Cubic WRuAgAl from first principles

WRuAgAl was modelled from TaRuAgAl (F-43m; itself made from TaRu2Al by substitution) by replacing Ta by W.

Structure relaxed by PBE in the program GPAW. Relaxed separately: the machine-learned potential PET-OMAD-S.

Computing times, on virtual CPUs of a shared server
Method | k-points | One run
PBE (GPAW) | 11×11×11 | 52 s on 2 CPUs
r2SCAN+rVV10 (VASP) | 11×11×11 | not given
PET-OMAD-S | n/a | under 1 s on 1 CPU
One run is the wall time to compute the 4-atom cell from scratch, at fixed geometry with those k-points, plus any analysis of its bands, orbitals and charges, which differs between methods.

A machine-learned potential finds that this structure, once disturbed, distorts and gains at least 59 meV per atom. The density of states is a broadened average over interpolated bands, and can be 20% or more from the value at the Fermi level itself. The orbitals' densities at the program's own Fermi level add up to more than the PBE density of states. Two such values in three are over 10% too low, and some by half. The Fermi velocity is from interpolated bands, which at times puts it 10 to 20% too low.

Cubic, F-43m (No. 216), with a = 6.277 Å
Al 4b (0, 0, 1/2)
Ru 4c (1/4, 1/4, 1/4)
Ag 4d (1/4, 1/4, 3/4)
W 4a (0, 0, 0)

At 0 K, PET-OMAD-S finds almost no stiffness against one strain. In PBE it is unstable against its elements.

Formation energy (eV/atom): PBE gives 0.189, PET-OMAD-S gives 0.195
Volume per atom (Å³): PBE gives 15.46, PET-OMAD-S gives 14.92
Density of states at E_F (states/eV per atom): PBE gives 0.35
Mean Fermi velocity (10⁵ m/s): PBE gives 2.9

It has no band gap in PBE, and the states at the Fermi level are mainly W d and Ru d.